Relaxed structures: Bi2Mn2O3Se2

A uniaxial stress strained Bi2Mn2O3Se2 along [100]. Positive strain is tensile. Indices refer to the conventional cell of the ordered crystal (I4/mmm). The atoms and the rest of the lattice relaxed, so that the only stress is the imposed one.

Bi2Mn2O3Se2 (I4/mmm), spin-polarized, not the ground state, relaxed in PBE:
{"group": "I4/mmm", "cell": {"a": 4.026, "c": 19.379}, "sites": [["Bi", "4e", 0, 0, 0.186], ["Mn", "4c", 0, 0.5, 0], ["O", "2a", 0, 0, 0], ["O", "4d", 0, 0.5, 0.25], ["Se", "4e", 0, 0, 0.4032]]}

Bi2Mn2O3Se2 (I4/mmm), +1% uniaxial strain along [100], spin-polarized, not the ground state, relaxed in PBE:
{"group": "Immm", "cell": {"a": 4.005, "b": 4.066, "c": 19.333}, "sites": [["Bi", "4i", 0, 0, 0.1861], ["Mn", "2b", 0, 0.5, 0.5], ["Mn", "2d", 0, 0.5, 0], ["O", "2a", 0, 0, 0], ["O", "4j", 0, 0.5, 0.2494], ["Se", "4i", 0, 0, 0.4032]]}

Bi2Mn2O3Se2 (I4/mmm), +2% uniaxial strain along [100], spin-polarized, not the ground state, relaxed in PBE:
{"group": "Immm", "cell": {"a": 3.986, "b": 4.106, "c": 19.284}, "sites": [["Bi", "4i", 0, 0, 0.1861], ["Mn", "2b", 0, 0.5, 0.5], ["Mn", "2d", 0, 0.5, 0], ["O", "2a", 0, 0, 0], ["O", "4j", 0, 0.5, 0.2489], ["Se", "4i", 0, 0, 0.4031]]}

Bi2Mn2O3Se2 (I4/mmm), +3% uniaxial strain along [100], spin-polarized, not the ground state, relaxed in PBE:
{"group": "Immm", "cell": {"a": 3.969, "b": 4.146, "c": 19.233}, "sites": [["Bi", "4i", 0, 0, 0.1862], ["Mn", "2b", 0, 0.5, 0.5], ["Mn", "2d", 0, 0.5, 0], ["O", "2a", 0, 0, 0], ["O", "4j", 0, 0.5, 0.2484], ["Se", "4i", 0, 0, 0.4031]]}

Bi2Mn2O3Se2 (I4/mmm), +3% uniaxial strain along [100], other dimensions held, spin-polarized, not the ground state, relaxed in PBE:
{"group": "Immm", "cell": {"a": 4.026, "b": 4.146, "c": 19.379}, "sites": [["Bi", "4i", 0, 0, 0.187], ["Mn", "2b", 0, 0.5, 0.5], ["Mn", "2d", 0, 0.5, 0], ["O", "2a", 0, 0, 0], ["O", "4j", 0, 0.5, 0.249], ["Se", "4i", 0, 0, 0.4034]]}
